Relaxed structures: WMoTe4

One point defect at a time was put into WMoTe4: Te vacancy (next to 3 Mo); Cu interstitial. The perfect cell has 24 atoms. Its lattice was held, and the atoms relaxed.

A neutral Te vacancy (next to 3 Mo) in WMoTe4 (P-6m2), 24-atom cell, relaxed in rev-vdW-DF2 (VASP):
{"group": "P3m1", "cell": {"a": 7.069, "c": 14.09}, "sites": [["Mo", "1c", "2/3", "1/3", 0.0012], ["Mo", "3d", 0.1749, 0.3499, 0.0007], ["Te", "1b", "1/3", "2/3", 0.8678], ["Te", "1c", "2/3", "1/3", 0.3696], ["Te", "1c", "2/3", "1/3", 0.6284], ["Te", "3d", 0.1663, 0.3327, 0.6285], ["Te", "3d", 0.1672, 0.3344, 0.3697], ["Te", "3d", 0.3269, 0.1634, 0.8749], ["Te", "3d", 0.3338, 0.1669, 0.1288], ["W", "1b", "1/3", "2/3", 0.4996], ["W", "3d", 0.3332, 0.1666, 0.4989]]}

A neutral Cu interstitial in WMoTe4 (P-6m2), 24-atom cell, relaxed in rev-vdW-DF2 (VASP):
{"group": "P3m1", "cell": {"a": 7.069, "c": 14.09}, "sites": [["Cu", "1a", 0, 0, 0.2035], ["Mo", "1a", 0, 0, 0.994], ["Mo", "3d", 0.5197, 0.0393, 0.9905], ["Te", "1a", 0, 0, 0.3781], ["Te", "1a", 0, 0, 0.6259], ["Te", "1c", "2/3", "1/3", 0.135], ["Te", "1c", "2/3", "1/3", 0.8478], ["Te", "3d", 0.168, 0.336, 0.8671], ["Te", "3d", 0.1775, 0.3549, 0.1151], ["Te", "3d", 0.5001, 0.0001, 0.368], ["Te", "3d", 0.5001, 0.0003, 0.6294], ["W", "1c", "2/3", "1/3", 0.4986], ["W", "3d", 0.1713, 0.3426, 0.4991]]}
